Relaxed structures: TiCrC2

A uniaxial stress strained TiCrC2 along [11-20]. Positive strain is tensile. Indices refer to the conventional cell of the ordered crystal (R-3m). On the cubic axes of the simpler crystal in which Ti and Cr aren't told apart, [11-20] is of the type <110>. The atoms and the rest of the lattice relaxed, so that the only stress is the imposed one.

TiCrC2 (R-3m), +1% uniaxial strain along [11-20], relaxed in PBE (VASP) (doubtful):
{"group": "C2/m", "cell": {"a": 5.111, "b": 2.988, "c": 5.137, "beta": 109.44}, "sites": [["C", "4i", 0.246, 0, 0.7371], ["Cr", "2d", 0, 0.5, 0.5], ["Ti", "2a", 0, 0, 0]]}

TiCrC2 (R-3m), +2% uniaxial strain along [11-20], relaxed in PBE (VASP) (doubtful):
{"group": "C2/m", "cell": {"a": 5.099, "b": 3.017, "c": 5.127, "beta": 109.5}, "sites": [["C", "4i", 0.2462, 0, 0.737], ["Cr", "2d", 0, 0.5, 0.5], ["Ti", "2a", 0, 0, 0]]}

TiCrC2 (R-3m), +3% uniaxial strain along [11-20], relaxed in PBE (VASP) (doubtful):
{"group": "C2/m", "cell": {"a": 5.087, "b": 3.047, "c": 5.118, "beta": 109.55}, "sites": [["C", "4i", 0.2464, 0, 0.737], ["Cr", "2d", 0, 0.5, 0.5], ["Ti", "2a", 0, 0, 0]]}

TiCrC2 (R-3m), +3% uniaxial strain along [11-20], other dimensions held, relaxed in PBE (VASP) (doubtful):
{"group": "C2/m", "cell": {"a": 5.123, "b": 3.047, "c": 5.146, "beta": 109.38}, "sites": [["C", "4i", 0.2464, 0, 0.7371], ["Cr", "2d", 0, 0.5, 0.5], ["Ti", "2a", 0, 0, 0]]}
